Relaxed structures: Nb2TaGeO8

Hydrostatic pressure was applied to Nb2TaGeO8. The atoms and the lattice relaxed at each pressure.

Nb2TaGeO8 (Pmm2), at 2 GPa, relaxed in PBEsol (VASP):
{"group": "Pmm2", "cell": {"a": 3.475, "b": 3.496, "c": 10.223}, "sites": [["Ge", "1a", 0, 0, 0.9946], ["Nb", "1a", 0, 0, 0.5024], ["Nb", "1d", 0.5, 0.5, 0.756], ["O", "1b", 0, 0.5, 0.1275], ["O", "1b", 0, 0.5, 0.364], ["O", "1b", 0, 0.5, 0.6026], ["O", "1b", 0, 0.5, 0.8456], ["O", "1c", 0.5, 0, 0.1582], ["O", "1c", 0.5, 0, 0.3966], ["O", "1c", 0.5, 0, 0.6351], ["O", "1c", 0.5, 0, 0.873], ["Ta", "1d", 0.5, 0.5, 0.2443]]}

Nb2TaGeO8 (Pmm2), at 4 GPa, relaxed in PBEsol (VASP):
{"group": "Pmm2", "cell": {"a": 3.468, "b": 3.486, "c": 10.13}, "sites": [["Ge", "1a", 0, 0, 0.9949], ["Nb", "1a", 0, 0, 0.5024], ["Nb", "1d", 0.5, 0.5, 0.7566], ["O", "1b", 0, 0.5, 0.1275], ["O", "1b", 0, 0.5, 0.3657], ["O", "1b", 0, 0.5, 0.6058], ["O", "1b", 0, 0.5, 0.8498], ["O", "1c", 0.5, 0, 0.154], ["O", "1c", 0.5, 0, 0.3934], ["O", "1c", 0.5, 0, 0.6333], ["O", "1c", 0.5, 0, 0.873], ["Ta", "1d", 0.5, 0.5, 0.2437]]}

Nb2TaGeO8 (Pmm2), at 8 GPa, relaxed in PBEsol (VASP):
{"group": "Pmm2", "cell": {"a": 3.459, "b": 3.459, "c": 9.947}, "sites": [["Ge", "1a", 0, 0, 0.995], ["Nb", "1a", 0, 0, 0.5022], ["Nb", "1d", 0.5, 0.5, 0.7573], ["O", "1b", 0, 0.5, 0.1367], ["O", "1b", 0, 0.5, 0.3781], ["O", "1b", 0, 0.5, 0.6208], ["O", "1b", 0, 0.5, 0.8651], ["O", "1c", 0.5, 0, 0.1371], ["O", "1c", 0.5, 0, 0.3785], ["O", "1c", 0.5, 0, 0.6212], ["O", "1c", 0.5, 0, 0.8655], ["Ta", "1d", 0.5, 0.5, 0.2425]]}
